Relaxed structures: Cd2MgS3

Films of Cd2MgS3 with (11-20) faces were cut to different thicknesses. Each has the bulk's composition, and bare surfaces. Indices refer to the conventional cell of the ordered crystal (P3m1). On the cubic axes of the simpler crystal in which Mg and Cd aren't told apart, (11-20) is of the type {110}. The in-plane lattice was held at the bulk's, and all atoms relaxed.

The (11-20) surface of Cd2MgS3 (P3m1), 4.1 Å film, relaxed in PBEsol (Quantum ESPRESSO):
12
Lattice="9.9763 0 0 0 7.0775 0 0 0 15.0429" pbc="T T F"
S 0.965 1.367 6.286
S 4.345 6.138 6.308
S 7.545 3.656 6.402
Cd 3.225 1.072 7.193
Cd 9.841 3.367 7.207
Mg 6.501 5.633 7.2
Mg 6.501 2.094 7.843
Cd 3.225 4.61 7.85
Cd 9.841 6.905 7.836
S 7.545 0.117 8.64
S 4.345 2.6 8.735
S 0.965 4.905 8.757

The (11-20) surface of Cd2MgS3 (P3m1), 6.1 Å film, relaxed in PBEsol (Quantum ESPRESSO):
18
Lattice="9.9763 0 0 0 7.0775 0 0 0 17.0858" pbc="T T F"
S 0.815 1.183 6.328
S 4.252 5.905 6.336
S 7.436 3.594 6.468
Cd 3.198 0.971 6.843
Mg 6.569 5.772 6.842
Cd 9.831 3.365 6.882
S 7.505 0.142 8.543
Cd 0.09 0.175 8.543
S 4.27 2.462 8.543
Mg 6.727 2.499 8.543
S 0.972 4.866 8.543
Cd 3.528 4.894 8.543
Cd 3.198 0.971 10.243
Cd 9.831 3.365 10.204
Mg 6.569 5.772 10.244
S 7.436 3.594 10.618
S 4.252 5.905 10.75
S 0.815 1.183 10.758

The (11-20) surface of Cd2MgS3 (P3m1), 8.2 Å film, relaxed in PBEsol (Quantum ESPRESSO):
24
Lattice="9.9763 0 0 0 7.0775 0 0 0 19.1288" pbc="T T F"
S 0.847 1.204 6.282
S 4.248 5.929 6.285
S 7.434 3.58 6.45
Cd 3.19 0.952 6.97
Cd 9.801 3.316 6.991
Mg 6.512 5.705 6.983
Cd 0.036 0.105 8.375
Mg 6.713 2.433 8.444
Cd 3.427 4.808 8.352
S 7.48 0.095 8.631
S 4.27 2.439 8.63
S 0.912 4.822 8.627
S 0.912 1.283 10.501
S 7.48 3.634 10.497
S 4.27 5.978 10.499
Mg 6.713 5.971 10.685
Cd 3.427 1.269 10.777
Cd 0.036 3.644 10.754
Mg 6.512 2.166 12.145
Cd 9.801 6.854 12.137
Cd 3.19 4.491 12.158
S 7.434 0.041 12.679
S 4.248 2.39 12.844
S 0.847 4.743 12.846
